PdNiSn2 (P4/mmm)

PdNiSn2 was built from PdNiGa2 (P4/mmm) by replacing Ga by Sn.

Our DFT code relaxed the cell in r2SCAN, with our DFT code's soft PAW datasets, plane waves to 500 eV, Gaussian smearing of 0.1 eV. A copy was also relaxed with PBEsol (our DFT code).

Computing times, on virtual CPUs of a shared AMD EPYC server
Method | k-points | One run
r2SCAN (our DFT code) | 12×12×6 | 39 s on 1 CPU
r2SCAN (VASP) | 12×12×6 | not given
PBEsol (our DFT code) | 12×12×6 | 29 s on 1 CPU
MS-PBEl (VASP) | 12×12×6 | not given
r2SCAN (our DFT code, second run) | 12×12×6 | 20 s on 1 CPU
HISS (our DFT code) | 10×10×5 | 40 s on 4 CPUs
HSE06 (our DFT code) | 10×10×5 | 53 s on 4 CPUs
One run is the wall time to compute the 4-atom cell from scratch, at fixed geometry with those k-points, plus any analysis of its bands, orbitals and charges, which differs between methods.

A machine-learned potential finds that this structure, once disturbed, distorts and gains at least 136 meV per atom. The properties listed below are for a state with no moment on Ni. The plasma energy is the unscreened one, from the bands' slopes on the Fermi surface, which was sampled on a fine grid of its own, and not on the k-mesh. It is not the plasmon's energy, which is shifted by transitions between bands. Among metals that have been measured, Drude fits to optical data mostly come within 10% of such values for simple and noble metals. They are up to about 40% lower for transition metals and their compounds, and lower still for strongly correlated ones. The mean over directions is a root mean square. The product ρλ of resistivity and mean free path follows from the Fermi surface alone, which was sampled on a fine grid of its own, and not on the k-mesh. It assumes one mean free path λ for all electrons, and gives neither ρ nor λ by itself. The smaller it is, the less resistivity a thin film's or wire's surfaces add. As a guide to real films it is rough: among metals that have been measured, fits to resistivity against thickness match it for some, and are larger for most, at times tenfold. The mean over directions is a harmonic one.

Method | Formation energy (eV/atom) | Volume per atom (Å³) | Drude plasma energy (mean over directions), in eV | Resistivity times mean free path, ρλ (mean over directions), in 10⁻¹⁶ Ω m²
r2SCAN | −0.084 | 17.22 | 6.51 | 9.81
PBEsol | −0.209 | 16.94 | 6.48 | 9.32

It has no band gap in r2SCAN. It has none in HISS or HSE06 either.

At 0 K, PBEsol finds no imaginary vibration at the zone centre, though the machine-learned potential PET-OMat-S finds almost no stiffness against one strain.

The crystal is tetragonal (P4/mmm). Its primitive cell in JSON:
{"lattice_angstrom": [[3.1894, 0.0, 0.0], [0.0, 3.1894, 0.0], [0.0, 0.0, 6.7725]], "species": ["Ni", "Sn", "Sn", "Pd"], "fractional": [[0.0, 0.0, 0.0], [0.5, 0.5, 0.2342], [0.5, 0.5, 0.7658], [0.0, 0.0, 0.5]]}